Monoclinic SrPbZrHfO6 from first principles

SrPbZrHfO6 was modelled from Pb2ZrTiO6 (Pmm2; itself made from PbTiO3 by substitution) by replacing 50% of the Pb by Sr in an ordered pattern, then replacing Ti by Hf.

VASP relaxed the cell in PBE, with PBE PAW potentials (O, Sr_sv, Zr_sv, Hf_pv, Pb_d), a 520 eV cutoff, Gaussian smearing of 0.02 eV. That geometry also served for the hybrid B3LYP (VASP). A copy was also relaxed with the machine-learned potential SevenNet-l3i5.

Computing times, on virtual CPUs of a shared server
Method | k-points | One run
PBE (VASP) | 6×3×6 | 3.3 min on 1 CPU
r2SCAN (VASP) | 6×3×6 | 3.9 min on 2 CPUs
B3LYP (VASP) | 4×2×3 | 4.9 min on 8 CPUs
SevenNet-l3i5 | n/a | under 1 s on 1 CPU
One run is the wall time to compute the 10-atom cell from scratch, at fixed geometry with those k-points, plus any analysis of its bands, orbitals and charges, which differs between methods.

A machine-learned potential finds that this structure, once disturbed, distorts and gains at least 20 meV per atom. The B3LYP k-mesh misses a band edge, which was reached by a step of 0.73 eV along the PBE bands. Spin-orbit coupling is left out of the properties listed below, though the crystal holds Pb.

Monoclinic, Pm (No. 6), with a = 4.221 Å, b = 4.150 Å, c = 8.332 Å, β = 90.1°
O 1a (0.494, 0, 0.000), 1b (0.516, 1/2, 0.252), 1b (0.027, 1/2, 0.021), 1a (0.501, 0, 0.501), 1b (0.486, 1/2, 0.748), 1b (0.028, 1/2, 0.486)
Hf 1b (0.552, 1/2, 0.496)
Zr 1b (0.553, 1/2, 0.003)
Sr 1a (0.083, 0, 0.249)
Pb 1a (0.141, 0, 0.745)

Method | Band gap (eV) | Formation energy (eV/atom) | Volume per atom (Å³) | Bulk modulus (GPa)
PBE | 3.32 | −2.936 | 14.60 | n/a
B3LYP | 5.01 | n/a | n/a | n/a
SevenNet-l3i5 | n/a | −2.890 | 14.74 | 131

In PBE the gap is nearly direct; the valence edge is mainly O p; the conduction edge is mainly Pb p and O p.

At 0 K, SevenNet-l3i5 finds it unstable, with imaginary vibration in a supercell of 40 atoms (down to 87i cm⁻¹).